Relaxed structures: NaLiFe2F6

A uniaxial stress strained NaLiFe2F6 along [001]. Positive strain is tensile. Indices refer to the conventional cell of the ordered crystal (Amm2). The atoms and the rest of the lattice relaxed, so that the only stress is the imposed one.

NaLiFe2F6 (Amm2), -2% uniaxial strain along [001], spin-polarized, relaxed in PBEsol (Quantum ESPRESSO):
{"group": "Amm2", "cell": {"a": 7.482, "b": 2.841, "c": 9.974}, "sites": [["F", "2a", 0, 0, 0.9033], ["F", "2b", 0.5, 0, 0.074], ["F", "4c", 0.1728, 0, 0.6426], ["F", "4c", 0.3129, 0, 0.3626], ["Fe", "4c", 0.2436, 0, 0.0018], ["Li", "2a", 0, 0, 0.26], ["Na", "2b", 0.5, 0, 0.7488]]}

NaLiFe2F6 (Amm2), -1% uniaxial strain along [001], spin-polarized, relaxed in PBEsol (Quantum ESPRESSO):
{"group": "Amm2", "cell": {"a": 7.456, "b": 2.832, "c": 10.076}, "sites": [["F", "2a", 0, 0, 0.9029], ["F", "2b", 0.5, 0, 0.0744], ["F", "4c", 0.1734, 0, 0.6422], ["F", "4c", 0.313, 0, 0.3631], ["Fe", "4c", 0.2436, 0, 0.0017], ["Li", "2a", 0, 0, 0.2601], ["Na", "2b", 0.5, 0, 0.7485]]}

NaLiFe2F6 (Amm2), +1% uniaxial strain along [001], spin-polarized, relaxed in PBEsol (Quantum ESPRESSO):
{"group": "Amm2", "cell": {"a": 7.408, "b": 2.812, "c": 10.279}, "sites": [["F", "2a", 0, 0, 0.9025], ["F", "2b", 0.5, 0, 0.0752], ["F", "4c", 0.1744, 0, 0.6413], ["F", "4c", 0.3133, 0, 0.3642], ["Fe", "4c", 0.2437, 0, 0.0015], ["Li", "2a", 0, 0, 0.2604], ["Na", "2b", 0.5, 0, 0.7478]]}

NaLiFe2F6 (Amm2), +2% uniaxial strain along [001], spin-polarized, relaxed in PBEsol (Quantum ESPRESSO):
{"group": "Amm2", "cell": {"a": 7.385, "b": 2.804, "c": 10.381}, "sites": [["F", "2a", 0, 0, 0.9024], ["F", "2b", 0.5, 0, 0.0755], ["F", "4c", 0.175, 0, 0.6408], ["F", "4c", 0.3134, 0, 0.3648], ["Fe", "4c", 0.2438, 0, 0.0014], ["Li", "2a", 0, 0, 0.2606], ["Na", "2b", 0.5, 0, 0.7476]]}

NaLiFe2F6 (Amm2), +2% uniaxial strain along [001], other dimensions held, spin-polarized, relaxed in PBEsol (Quantum ESPRESSO):
{"group": "Amm2", "cell": {"a": 7.431, "b": 2.82, "c": 10.381}, "sites": [["F", "2a", 0, 0, 0.9026], ["F", "2b", 0.5, 0, 0.0753], ["F", "4c", 0.1751, 0, 0.6399], ["F", "4c", 0.3133, 0, 0.3652], ["Fe", "4c", 0.244, 0, 0.0014], ["Li", "2a", 0, 0, 0.2616], ["Na", "2b", 0.5, 0, 0.7476]]}
